Relaxed structures: SrRuSi3

In SrRuSi3, one Si atom in 27 (4-fold site) was replaced by Al or As. All runs used one cell of 45 atoms, in which the atoms and the lattice relaxed.

SrRuSi3 (I4mm), relaxed in PBEsol:
{"group": "I4mm", "cell": {"a": 4.197, "c": 10.1}, "sites": [["Ru", "2a", 0, 0, 0.6491], ["Si", "2a", 0, 0, 0.4106], ["Si", "4b", 0, 0.5, 0.2581], ["Sr", "2a", 0, 0, 0.9983]]}

SrRuSi3 (I4mm), relaxed in r2SCAN+D3(BJ)-ATM:
{"group": "I4mm", "cell": {"a": 4.205, "c": 10.138}, "sites": [["Ru", "2a", 0, 0, 0.6495], ["Si", "2a", 0, 0, 0.4094], ["Si", "4b", 0, 0.5, 0.2583], ["Sr", "2a", 0, 0, 0.9988]]}

SrRuSi3 (I4mm), relaxed in HSE06:
{"group": "I4mm", "cell": {"a": 4.185, "c": 10.22}, "sites": [["Ru", "2a", 0, 0, 0.6503], ["Si", "2a", 0, 0, 0.4111], ["Si", "4b", 0, 0.5, 0.2581], ["Sr", "2a", 0, 0, 0.9968]]}

Al substituting for Si (4-fold site) in SrRuSi3 (I4mm), 1 in 27, relaxed in r2SCAN:
{"group": "Imm2", "cell": {"a": 12.578, "b": 12.745, "c": 10.223}, "sites": [["Al", "2b", 0, 0.5, 0.0852], ["Ru", "2a", 0, 0, 0.9831], ["Ru", "4c", 0.1672, 0.5, 0.4839], ["Ru", "4d", 0, 0.3257, 0.9781], ["Ru", "8e", 0.1683, 0.1661, 0.484], ["Si", "2a", 0, 0, 0.7413], ["Si", "2b", 0, 0.5, 0.5913], ["Si", "4c", 0.1663, 0, 0.0932], ["Si", "4c", 0.1679, 0.5, 0.2462], ["Si", "4c", 0.1689, 0, 0.5915], ["Si", "4d", 0, 0.1642, 0.0945], ["Si", "4d", 0, 0.1668, 0.5911], ["Si", "4d", 0, 0.3332, 0.7397], ["Si", "8e", 0.1635, 0.3357, 0.0915], ["Si", "8e", 0.1667, 0.1669, 0.2445], ["Si", "8e", 0.1669, 0.333, 0.5906], ["Sr", "2a", 0, 0, 0.3341], ["Sr", "4c", 0.1667, 0.5, 0.8297], ["Sr", "4d", 0, 0.3315, 0.3343], ["Sr", "8e", 0.1667, 0.1667, 0.8318]]}

Al substituting for Si (4-fold site) in SrRuSi3 (I4mm), 1 in 27, relaxed in PBEsol:
{"group": "Imm2", "cell": {"a": 12.499, "b": 12.649, "c": 10.158}, "sites": [["Al", "2b", 0, 0.5, 0.4183], ["Ru", "2a", 0, 0, 0.3157], ["Ru", "4c", 0.1672, 0.5, 0.8166], ["Ru", "4d", 0, 0.3254, 0.3108], ["Ru", "8e", 0.1683, 0.1662, 0.8167], ["Si", "2a", 0, 0, 0.0757], ["Si", "2b", 0, 0.5, 0.9248], ["Si", "4c", 0.1663, 0, 0.4267], ["Si", "4c", 0.168, 0.5, 0.5801], ["Si", "4c", 0.1684, 0, 0.9249], ["Si", "4d", 0, 0.1641, 0.428], ["Si", "4d", 0, 0.1666, 0.9244], ["Si", "4d", 0, 0.3333, 0.0738], ["Si", "8e", 0.1637, 0.335, 0.4253], ["Si", "8e", 0.1667, 0.1669, 0.5787], ["Si", "8e", 0.1673, 0.333, 0.9239], ["Sr", "2a", 0, 0, 0.6666], ["Sr", "4c", 0.1667, 0.5, 0.1629], ["Sr", "4d", 0, 0.3316, 0.6671], ["Sr", "8e", 0.1666, 0.1667, 0.1646]]}

Al substituting for Si (4-fold site) in SrRuSi3 (I4mm), 1 in 27, relaxed in r2SCAN+D3(BJ)-ATM:
{"group": "Imm2", "cell": {"a": 12.514, "b": 12.676, "c": 10.205}, "sites": [["Al", "2b", 0, 0.5, 0.0854], ["Ru", "2a", 0, 0, 0.9828], ["Ru", "4c", 0.1671, 0.5, 0.4836], ["Ru", "4d", 0, 0.3256, 0.9778], ["Ru", "8e", 0.1683, 0.1661, 0.4837], ["Si", "2a", 0, 0, 0.7412], ["Si", "2b", 0, 0.5, 0.5916], ["Si", "4c", 0.1663, 0, 0.0934], ["Si", "4c", 0.1678, 0.5, 0.2459], ["Si", "4c", 0.1688, 0, 0.5919], ["Si", "4d", 0, 0.1642, 0.0948], ["Si", "4d", 0, 0.1668, 0.5915], ["Si", "4d", 0, 0.3332, 0.7395], ["Si", "8e", 0.1636, 0.3356, 0.0918], ["Si", "8e", 0.1668, 0.1669, 0.2441], ["Si", "8e", 0.167, 0.333, 0.5907], ["Sr", "2a", 0, 0, 0.334], ["Sr", "4c", 0.1666, 0.5, 0.8298], ["Sr", "4d", 0, 0.3315, 0.3343], ["Sr", "8e", 0.1667, 0.1667, 0.8318]]}

Al substituting for Si (4-fold site) in SrRuSi3 (I4mm), 1 in 27, relaxed in HSE06:
{"group": "Imm2", "cell": {"a": 12.453, "b": 12.629, "c": 10.28}, "sites": [["Al", "2b", 0, 0.5, 0.4159], ["Ru", "2a", 0, 0, 0.3173], ["Ru", "4c", 0.1669, 0.5, 0.8173], ["Ru", "4d", 0, 0.3244, 0.3119], ["Ru", "8e", 0.1683, 0.1661, 0.8181], ["Si", "2a", 0, 0, 0.0763], ["Si", "2b", 0, 0.5, 0.925], ["Si", "4c", 0.1668, 0, 0.4263], ["Si", "4c", 0.1683, 0.5, 0.5799], ["Si", "4c", 0.1684, 0, 0.925], ["Si", "4d", 0, 0.1637, 0.4288], ["Si", "4d", 0, 0.1669, 0.9246], ["Si", "4d", 0, 0.3334, 0.0745], ["Si", "8e", 0.1636, 0.3347, 0.4251], ["Si", "8e", 0.167, 0.3331, 0.9239], ["Si", "8e", 0.1671, 0.1667, 0.5793], ["Sr", "2a", 0, 0, 0.6656], ["Sr", "4c", 0.1664, 0.5, 0.1615], ["Sr", "4d", 0, 0.3313, 0.6655], ["Sr", "8e", 0.1667, 0.1667, 0.1632]]}

As substituting for Si (4-fold site) in SrRuSi3 (I4mm), 1 in 27, relaxed in r2SCAN:
{"group": "Imm2", "cell": {"a": 12.728, "b": 12.82, "c": 10.073}, "sites": [["As", "2b", 0, 0.5, 0.0948], ["Ru", "2a", 0, 0, 0.983], ["Ru", "4c", 0.1655, 0.5, 0.4823], ["Ru", "4d", 0, 0.33, 0.9851], ["Ru", "8e", 0.1654, 0.1672, 0.4826], ["Si", "2a", 0, 0, 0.744], ["Si", "2b", 0, 0.5, 0.5925], ["Si", "4c", 0.1637, 0, 0.5896], ["Si", "4c", 0.1677, 0, 0.0898], ["Si", "4c", 0.1739, 0.5, 0.2411], ["Si", "4d", 0, 0.1651, 0.0896], ["Si", "4d", 0, 0.1659, 0.5925], ["Si", "4d", 0, 0.3321, 0.7458], ["Si", "8e", 0.1662, 0.3338, 0.5904], ["Si", "8e", 0.1676, 0.1645, 0.2427], ["Si", "8e", 0.1692, 0.3273, 0.091], ["Sr", "2a", 0, 0, 0.3319], ["Sr", "4c", 0.1655, 0.5, 0.8358], ["Sr", "4d", 0, 0.3334, 0.3311], ["Sr", "8e", 0.1663, 0.1671, 0.8326]]}

As substituting for Si (4-fold site) in SrRuSi3 (I4mm), 1 in 27, relaxed in PBEsol:
{"group": "Imm2", "cell": {"a": 12.633, "b": 12.71, "c": 10.026}, "sites": [["As", "2b", 0, 0.5, 0.4286], ["Ru", "2a", 0, 0, 0.3159], ["Ru", "4c", 0.1655, 0.5, 0.815], ["Ru", "4d", 0, 0.3306, 0.3178], ["Ru", "8e", 0.1654, 0.1672, 0.8154], ["Si", "2a", 0, 0, 0.0782], ["Si", "2b", 0, 0.5, 0.9261], ["Si", "4c", 0.1639, 0, 0.9229], ["Si", "4c", 0.1676, 0, 0.4232], ["Si", "4c", 0.1737, 0.5, 0.5754], ["Si", "4d", 0, 0.1653, 0.4233], ["Si", "4d", 0, 0.1662, 0.9261], ["Si", "4d", 0, 0.3325, 0.0796], ["Si", "8e", 0.166, 0.3338, 0.9239], ["Si", "8e", 0.1675, 0.1648, 0.5768], ["Si", "8e", 0.1689, 0.3284, 0.4245], ["Sr", "2a", 0, 0, 0.6648], ["Sr", "4c", 0.1658, 0.5, 0.168], ["Sr", "4d", 0, 0.3334, 0.6642], ["Sr", "8e", 0.1662, 0.1672, 0.1655]]}

As substituting for Si (4-fold site) in SrRuSi3 (I4mm), 1 in 27, relaxed in r2SCAN+D3(BJ)-ATM:
{"group": "Imm2", "cell": {"a": 12.657, "b": 12.759, "c": 10.053}, "sites": [["As", "2b", 0, 0.5, 0.0949], ["Ru", "2a", 0, 0, 0.9827], ["Ru", "4c", 0.1654, 0.5, 0.4818], ["Ru", "4d", 0, 0.33, 0.9848], ["Ru", "8e", 0.1652, 0.1673, 0.4823], ["Si", "2a", 0, 0, 0.7439], ["Si", "2b", 0, 0.5, 0.5931], ["Si", "4c", 0.1636, 0, 0.5897], ["Si", "4c", 0.1678, 0, 0.0901], ["Si", "4c", 0.1739, 0.5, 0.2404], ["Si", "4d", 0, 0.165, 0.0899], ["Si", "4d", 0, 0.1659, 0.5931], ["Si", "4d", 0, 0.3321, 0.7457], ["Si", "8e", 0.1662, 0.3338, 0.5907], ["Si", "8e", 0.1676, 0.1644, 0.2424], ["Si", "8e", 0.1693, 0.3274, 0.0913], ["Sr", "2a", 0, 0, 0.332], ["Sr", "4c", 0.1655, 0.5, 0.8359], ["Sr", "4d", 0, 0.3334, 0.331], ["Sr", "8e", 0.1663, 0.1671, 0.8326]]}

As substituting for Si (4-fold site) in SrRuSi3 (I4mm), 1 in 27, relaxed in HSE06:
{"group": "Imm2", "cell": {"a": 12.587, "b": 12.732, "c": 10.113}, "sites": [["As", "2b", 0, 0.5, 0.0945], ["Ru", "2a", 0, 0, 0.9834], ["Ru", "4c", 0.1647, 0.5, 0.4825], ["Ru", "4d", 0, 0.3299, 0.9856], ["Ru", "8e", 0.165, 0.1675, 0.4829], ["Si", "2a", 0, 0, 0.7456], ["Si", "2b", 0, 0.5, 0.5941], ["Si", "4c", 0.1642, 0, 0.5886], ["Si", "4c", 0.1683, 0, 0.0896], ["Si", "4c", 0.1736, 0.5, 0.2416], ["Si", "4d", 0, 0.1649, 0.089], ["Si", "4d", 0, 0.1653, 0.5938], ["Si", "4d", 0, 0.3317, 0.7481], ["Si", "8e", 0.1661, 0.3339, 0.5904], ["Si", "8e", 0.1678, 0.1641, 0.244], ["Si", "8e", 0.1694, 0.3281, 0.0908], ["Sr", "2a", 0, 0, 0.3305], ["Sr", "4c", 0.1653, 0.5, 0.8341], ["Sr", "4d", 0, 0.3331, 0.3292], ["Sr", "8e", 0.1666, 0.167, 0.8311]]}
